Crystal record: W3Te5Se (Cm)

W3Te5Se was built from WS2 (R3m) by replacing 83.3% of the S by Te in an ordered pattern, then replacing S by Se.

Our DFT code relaxed the cell in r2SCAN+rVV10, with our DFT code's soft PAW datasets, plane waves to 500 eV, Gaussian smearing of 0.02 eV. That geometry also served for the hybrid HSE06 (our DFT code) and TASK (GPAW). A copy was also relaxed with rVV10 (our DFT code).

Computing times, on virtual CPUs of a shared AMD EPYC server
Method | k-points | One run
r2SCAN+rVV10 (our DFT code) | 5×5×4 | 2.2 min on 1 CPU
r2SCAN+rVV10 (VASP) | 5×5×4 | not given
rVV10 (our DFT code) | 5×5×4 | 90 s on 1 CPU
r2SCAN (VASP) | 5×5×4 | not given
TASK (GPAW) | 5×5×4 | not given
HSE06 (our DFT code) | 3×3×2 | 98 s on 1 CPU
PBE0-1/3 (our DFT code) | 3×3×2 | 2.4 min on 1 CPU
One run is the wall time to compute the 9-atom cell from scratch, at fixed geometry with those k-points, plus any analysis of its bands, orbitals and charges, which differs between methods.

Spin-orbit coupling is left out of the properties listed below, though the crystal holds Te and W. TASK is a meta-GGA for band gaps, whose exchange depends strongly on the kinetic energy density, with LDA correlation.

data_W3Te5Se
_symmetry_space_group_name_H-M 'Cm'
_symmetry_Int_Tables_number 8
_cell_length_a 6.066
_cell_length_b 10.503
_cell_length_c 7.374
_cell_angle_alpha 90
_cell_angle_beta 105.65
_cell_angle_gamma 90
loop_
_atom_site_label
_atom_site_fract_x
_atom_site_fract_y
_atom_site_fract_z
Te1 0.0859 0.1663 0.755
Te2 0.5824 0 0.7403
Te3 0.2512 0.1667 0.2583
Se1 0.7438 0 0.234
W1 0.3293 0.3389 0.0058
W2 0.3472 0 0.0059

Property | Method and value
Band gap (eV) | r2SCAN+rVV10 gives 1.03, HSE06 gives 1.35, rVV10 gives 0.80, TASK gives 1.26
Formation energy (eV/atom) | r2SCAN+rVV10 gives −0.158, rVV10 gives −0.041
Volume per atom (Å³) | r2SCAN+rVV10 gives 25.14, rVV10 gives 25.95
Bulk modulus (GPa) | rVV10 gives 41
Harmonic-mean hole mass (m_e) | r2SCAN+rVV10 gives 1.22, rVV10 gives 1.28
Shear modulus (GPa) | rVV10 gives 26

In r2SCAN+rVV10 the gap is indirect; the valence edge is mainly W d. PBE0-1/3 typically makes a semiconductor's gap 1.1 eV too wide. The hybrid PBE0-1/3 in our DFT code disagrees on the band gap, giving 2.36 eV.

At 0 K, r2SCAN+rVV10 finds no imaginary vibration at the zone centre.